Relaxed structures: PtSeTe

Films of PtSeTe with (11-20) faces were cut to different thicknesses. Each has the bulk's composition, and bare surfaces. The in-plane lattice was held at the bulk's, and all atoms relaxed.

PtSeTe (P3m1), relaxed in PBE (GPAW):
{"group": "P3m1", "cell": {"a": 3.949, "c": 5.184}, "sites": [["Pt", "1c", "2/3", "1/3", 0.0078], ["Se", "1a", 0, 0, 0.2515], ["Te", "1b", "1/3", "2/3", 0.7407]]}

The (11-20) surface of PtSeTe (P3m1), 3.9 Å film, relaxed in PBE (GPAW):
6
Lattice="5.1842 0 0 0 6.8395 0 0 0 14.9607" pbc="T T F"
Se 3.637 3.989 6.255
Te 1.665 0.571 7.03
Pt 5.066 2.28 7.483
Pt 5.066 5.7 7.478
Te 1.665 3.991 7.93
Se 3.637 0.569 8.706

The (11-20) surface of PtSeTe (P3m1), 5.9 Å film, relaxed in PBE (GPAW):
9
Lattice="5.1842 0 0 0 6.8395 0 0 0 16.9214" pbc="T T F"
Te 1.387 0.977 6.613
Se 3.853 3.583 6.649
Pt 5.134 5.674 6.754
Se 3.616 0.153 8.461
Pt 5.159 2.308 8.461
Te 1.582 4.429 8.461
Pt 5.134 5.674 10.167
Te 1.387 0.977 10.309
Se 3.853 3.583 10.272

The (11-20) surface of PtSeTe (P3m1), 7.8 Å film, relaxed in PBE (GPAW):
12
Lattice="5.1842 0 0 0 6.8395 0 0 0 18.8822" pbc="T T F"
Te 1.003 1.136 6.329
Se 4.129 3.419 6.473
Pt 5.089 5.658 6.715
Se 3.854 0.095 8.539
Pt 0.01 2.291 8.52
Te 1.467 4.5 8.483
Se 3.854 3.515 10.343
Te 1.467 1.08 10.399
Pt 0.01 5.711 10.362
Pt 5.089 2.238 12.167
Se 4.129 6.839 12.409
Te 1.003 4.556 12.553

The (11-20) surface of PtSeTe (P3m1), 9.8 Å film, relaxed in PBE (GPAW):
15
Lattice="5.1842 0 0 0 6.8395 0 0 0 20.8429" pbc="T T F"
Te 1.087 1.052 6.394
Se 4.007 3.453 6.531
Pt 5.038 5.646 6.765
Te 1.455 4.502 8.443
Se 3.853 0.111 8.538
Pt 0.004 2.298 8.485
Te 1.425 1.112 10.421
Se 3.943 3.503 10.421
Pt 0.033 5.718 10.421
Se 3.853 0.111 12.305
Pt 0.004 2.298 12.358
Te 1.455 4.502 12.4
Pt 5.038 5.646 14.077
Se 4.007 3.453 14.312
Te 1.087 1.052 14.449
